Crystal record: LiCoF4 (I41/amd)

LiCoF4 was modelled from LiFeF4 (I41/amd) by replacing Fe by Co.

Method
Quantum ESPRESSO relaxed the cell in PBE, with GBRV 1.5 ultrasoft PBE pseudopotentials, cutoffs of 45 Ry for the orbitals and 360 Ry for the density, and Gaussian smearing of 0.02 eV. That geometry also served for the hybrid PBE0 (VASP) and PBE+U (VASP; U = 3.5 eV on Cr d, U = 4 eV on Mn d, U = 5.3 eV on Fe d, U = 3.32 eV on Co d).

Computing times, on virtual CPUs of a shared server
Method | k-points | One run
PBE (Quantum ESPRESSO) | 6×6×6 | 2.1 min on 8 CPUs
PBE+U (VASP) | 6×6×6 | not given
r2SCAN (VASP) | 6×6×6 | not given
PBE0 (VASP) | 3×3×3 | not given
One run is the wall time to compute the 12-atom cell from scratch, at fixed geometry with those k-points, plus any analysis of its bands, orbitals and charges, which differs between methods.

A machine-learned potential finds that this structure, once disturbed, distorts and gains at least 49 meV per atom. Bulk LiCoF4 was computed with parallel spins. At its relaxed geometry under PBE, one antiparallel start ends within 15 meV per magnetic atom, so the true order is left open.

Structure
{"space_group": "I41/amd (No. 141, origin choice 1)", "abc_angstrom": [6.416, 6.416, 7.511], "angles": [90, 90, 90], "sites": [["Li", "4b", 0, 0, 0.5], ["F", "16h", 0.2618, 0, 0.0958], ["Co", "4a", 0, 0, 0]]}

Properties
Property | Method and value
Band gap (eV) | PBE gives 0.14, PBE0 gives 4.59, PBE+U gives 1.96
Formation energy (eV/atom) | PBE gives −2.103
Spin moment per atom (μB) | PBE gives 0.67, PBE0 gives 0.67, PBE+U gives 0.67
Volume per atom (Å³) | PBE gives 12.88

The PBE gap is so narrow that the bands may be crossed or inverted.

Experiment
A sample of this composition has been made, with a cell that fits P21/c (Lacorre et al., 1989).

Stability
At 0 K, the machine-learned potential MACE-MPA-0 finds it unstable, with imaginary vibration at the zone centre (down to 140i cm⁻¹).